Relaxed structures: HoCuAs2

Films of HoCuAs2 with (101) faces were cut to different thicknesses. Each has the bulk's composition, and bare surfaces. The in-plane lattice was held at the bulk's, and all atoms relaxed.

The (101) surface of HoCuAs2 (P4/nmm), 3.6 Å film, spin-polarized, relaxed in PBEsol:
8
Lattice="10.3081 0 0 0 3.872 0 0 0 15.9377" pbc="T T F"
As 8.28 0 6.381
Ho 6.352 1.936 7.022
As 3.969 0 7.144
Cu 9.263 1.936 7.291
Cu 9.172 0 8.647
As 4.157 1.936 8.794
Ho 1.775 0 8.916
As 10.154 1.936 9.557
